Monoclinic ReFe from first principles

This crystal was derived from MnFe (C2/m) by replacing Mn by Re.

Method
We optimised the atoms and lattice with plane-wave PBEsol in VASP, keeping the symmetry. For comparison we relaxed it with r2SCAN (GPAW).

Computing times, on virtual CPUs of a shared Intel Xeon server
Method | k-points | One run
PBEsol (VASP) | 15×10×15 | not given
r2SCAN (GPAW) | 15×10×15 | 9 min on 8 CPUs
MVS (VASP) | 15×10×15 | not given
RPA@r2SCAN (VASP) | n/a | not given
PBEsol+DMFT (w2dynamics) | 14×8×14 | not given
One run is the wall time to compute the 4-atom cell from scratch, at fixed geometry with those k-points, plus any analysis of its bands, orbitals and charges, which differs between methods. The RPA's time for a cell covers about twenty starts of its program, on the primitive cell and several k-meshes, which count as one run. DMFT's k-points and times are for primitive cells, which can have fewer atoms, and one run covers its bands and all the iterations of its loop.

The properties listed below are for a state with no moment on Fe. The Fermi velocity is from interpolated bands, which at times puts it 10 to 20% too low. The density of states is a broadened average over interpolated bands, and can be 20% or more from the value at the Fermi level itself. A review of the runs doubts the formation energy from r2SCAN (GPAW), as a missing or small moment may come from starting with too little spin, or none.

Structure
The crystal is monoclinic, C2/m (No. 12), with a = 9.387 Å, b = 2.625 Å, c = 4.477 Å, β = 116.8°. Its sites are Re 4i (0.118, 0, 0.790); Fe 4i (0.629, 0, 0.302).

Properties
Property | Method and value
Formation energy (eV/atom) | PBEsol gives 0.022, r2SCAN gives 0.356
Volume per atom (Å³) | PBEsol gives 12.31, r2SCAN gives 12.46
Density of states at E_F (states/eV per atom) | PBEsol gives 1.04, r2SCAN gives 1.00
Mean Fermi velocity (10⁵ m/s) | PBEsol gives 3.4, r2SCAN gives 3.4

It has no band gap in PBEsol, and the states at the Fermi level are mainly Fe d and Re d. The machine-learned potential SevenNet-0 has no result, as it relaxes the crystal to another structure. Dynamical mean-field theory (PBEsol+DMFT in w2dynamics; U = 6.6 eV and J = 0.82 eV on Fe d) describes the paramagnet at 600 K. Such results depend on U and J. The paramagnet is a Fermi liquid. It has a mass enhancement of 1.4 and no large unscreened d moment.

Stability
In PBEsol it is unstable against its elements. The RPA's numerical error is about 5 meV per atom in a crystal with a clear gap and 15 in one without, or at times three times that, so it doesn't resolve smaller differences. Its formation energies count from magnetic elements whose own energies can be 0.1 to 0.2 eV per atom off. In RPA@r2SCAN (VASP), at the PBEsol geometry and so with some strain energy, this crystal's formation energy from the elements is 0.108 eV/atom.